Computed properties of YPdAg4 (F-43m)

YPdAg4 was built from CaPdAg4 (F-43m) by replacing Ca by Y.

Method
Our DFT code relaxed the cell in r2SCAN, with our DFT code's soft PAW datasets, plane waves to 500 eV, Gaussian smearing of 0.1 eV. A copy was also relaxed with the hybrid HSE06 (our DFT code).

Computing times, on virtual CPUs of a shared AMD EPYC server
Method | k-points | One run
r2SCAN (our DFT code) | 9×9×9 | 63 s on 1 CPU
r2SCAN+SOC (our DFT code) | 9×9×9 | 1.7 min on 1 CPU
HSE06 (our DFT code) | 7×7×7 | 52 s on 6 CPUs
One run is the wall time to compute the 6-atom cell from scratch, at fixed geometry with those k-points, plus any analysis of its bands, orbitals and charges, which differs between methods.

The plasma energy is the unscreened one, from the bands' slopes on the Fermi surface, which was sampled on a fine grid of its own, and not on the k-mesh. It is not the plasmon's energy, which is shifted by transitions between bands. Among metals that have been measured, Drude fits to optical data mostly come within 10% of such values for simple and noble metals. They are up to about 40% lower for transition metals and their compounds, and lower still for strongly correlated ones. The resistivity is only the part that phonons cause in a perfect, ordered crystal, by the Boltzmann equation with harmonic phonons and no thermal expansion. In tests, half of 74 compounds measured 1.1 to 2 times r2SCAN's value, or 1.2 to 2.1 times PBEsol's, in part from their defects. A quarter measured more, carbides often several times as much, and a few about a third less than was computed. HSE06 tends to make a metal's bands too wide and its moments too large, so a GGA is often nearer to measurement.

Structure
data_YPdAg4
_symmetry_space_group_name_H-M 'F-43m'
_symmetry_Int_Tables_number 216
_cell_length_a 7.675
_cell_length_b 7.675
_cell_length_c 7.675
_cell_angle_alpha 90
_cell_angle_beta 90
_cell_angle_gamma 90
loop_
_atom_site_label
_atom_site_fract_x
_atom_site_fract_y
_atom_site_fract_z
Y1 0 0 0
Pd1 0.25 0.25 0.25
Ag1 0.1245 0.1245 0.6245

Stability
At 0 K, r2SCAN finds no imaginary vibration in a supercell of 48 atoms, though the machine-learned potential MACE-MPA-0 finds a vibration that is very soft or unstable.

Properties
Formation energy (eV/atom): r2SCAN gives −0.230, HSE06 gives −0.261
Volume per atom (Å³): r2SCAN gives 18.84, HSE06 gives 19.19
Resistivity from phonons at 300 K (mean over directions), in μΩ cm: r2SCAN gives 30.3
Drude plasma energy (mean over directions), in eV: r2SCAN gives 4.76

It has no band gap in r2SCAN, and the states at the Fermi level are mainly Y d and Ag s. It has none in HSE06 either. VdW-DF2 in the program VASP disagrees on the volume per atom, giving 21.24 Å³. Local-orbital BLYP in the program SIESTA disagrees on the volume per atom, giving 20.66 Å³.